Relaxed structures: In3PSb2

In In3PSb2, every In atom was replaced by Al or Ga. Each began in the structure of In3PSb2, and the atoms and the lattice relaxed within its symmetry.

In3PSb2 (I-4m2), relaxed in PBE (VASP):
{"group": "I-4m2", "cell": {"a": 4.535, "c": 19.205}, "sites": [["In", "2b", 0, 0, 0.5], ["In", "4e", 0, 0, 0.1777], ["P", "2d", 0, 0.5, 0.75], ["Sb", "4f", 0, 0.5, 0.0888]]}

In3PSb2 (I-4m2), relaxed in WC (GPAW):
{"group": "I-4m2", "cell": {"a": 4.45, "c": 18.822}, "sites": [["In", "2b", 0, 0, 0.5], ["In", "4e", 0, 0, 0.1777], ["P", "2d", 0, 0.5, 0.75], ["Sb", "4f", 0, 0.5, 0.0887]]}

In3PSb2 (I-4m2), relaxed in RPBE (SIESTA):
{"group": "I-4m2", "cell": {"a": 4.603, "c": 19.503}, "sites": [["In", "2b", 0, 0, 0.5], ["In", "4e", 0, 0, 0.1775], ["P", "2d", 0, 0.5, 0.75], ["Sb", "4f", 0, 0.5, 0.0887]]}

Al3PSb2 (I-4m2), relaxed in PBE (VASP):
{"group": "I-4m2", "cell": {"a": 4.234, "c": 17.935}, "sites": [["Al", "2b", 0, 0, 0.5], ["Al", "4e", 0, 0, 0.1792], ["P", "2d", 0, 0.5, 0.75], ["Sb", "4f", 0, 0.5, 0.0896]]}

Al3PSb2 (I-4m2), relaxed in WC (GPAW):
{"group": "I-4m2", "cell": {"a": 4.19, "c": 17.719}, "sites": [["Al", "2b", 0, 0, 0.5], ["Al", "4e", 0, 0, 0.179], ["P", "2d", 0, 0.5, 0.75], ["Sb", "4f", 0, 0.5, 0.0895]]}

Al3PSb2 (I-4m2), relaxed in RPBE (SIESTA):
{"group": "I-4m2", "cell": {"a": 4.267, "c": 18.086}, "sites": [["Al", "2b", 0, 0, 0.5], ["Al", "4e", 0, 0, 0.1789], ["P", "2d", 0, 0.5, 0.75], ["Sb", "4f", 0, 0.5, 0.0894]]}

Ga3PSb2 (I-4m2), relaxed in PBE (VASP):
{"group": "I-4m2", "cell": {"a": 4.232, "c": 17.918}, "sites": [["Ga", "2b", 0, 0, 0.5], ["Ga", "4e", 0, 0, 0.178], ["P", "2d", 0, 0.5, 0.75], ["Sb", "4f", 0, 0.5, 0.0888]]}

Ga3PSb2 (I-4m2), relaxed in WC (GPAW):
{"group": "I-4m2", "cell": {"a": 4.179, "c": 17.656}, "sites": [["Ga", "2b", 0, 0, 0.5], ["Ga", "4e", 0, 0, 0.1775], ["P", "2d", 0, 0.5, 0.75], ["Sb", "4f", 0, 0.5, 0.0887]]}

Ga3PSb2 (I-4m2), relaxed in RPBE (SIESTA):
{"group": "I-4m2", "cell": {"a": 4.302, "c": 18.215}, "sites": [["Ga", "2b", 0, 0, 0.5], ["Ga", "4e", 0, 0, 0.1778], ["P", "2d", 0, 0.5, 0.75], ["Sb", "4f", 0, 0.5, 0.0888]]}

Ga3PSb2 (I-4m2), held on the lattice of In3PSb2, relaxed in PBE (VASP):
{"group": "I-4m2", "cell": {"a": 4.535, "c": 19.205}, "sites": [["Ga", "2b", 0, 0, 0.5], ["Ga", "4e", 0, 0, 0.1767], ["P", "2d", 0, 0.5, 0.75], ["Sb", "4f", 0, 0.5, 0.0883]]}

Ga3PSb2 (I-4m2), held on the lattice of In3PSb2, relaxed in WC (GPAW):
{"group": "I-4m2", "cell": {"a": 4.451, "c": 18.825}, "sites": [["Ga", "2b", 0, 0, 0.5], ["Ga", "4e", 0, 0, 0.1765], ["P", "2d", 0, 0.5, 0.75], ["Sb", "4f", 0, 0.5, 0.0883]]}

Ga3PSb2 (I-4m2), held on the lattice of In3PSb2, relaxed in r2SCAN (VASP):
{"group": "I-4m2", "cell": {"a": 4.486, "c": 18.989}, "sites": [["Ga", "2b", 0, 0, 0.5], ["Ga", "4e", 0, 0, 0.1765], ["P", "2d", 0, 0.5, 0.75], ["Sb", "4f", 0, 0.5, 0.0883]]}

Ga3PSb2 (I-4m2), held on the lattice of In3PSb2, relaxed in RPBE (SIESTA):
{"group": "I-4m2", "cell": {"a": 4.603, "c": 19.503}, "sites": [["Ga", "2b", 0, 0, 0.5], ["Ga", "4e", 0, 0, 0.1764], ["P", "2d", 0, 0.5, 0.75], ["Sb", "4f", 0, 0.5, 0.0882]]}
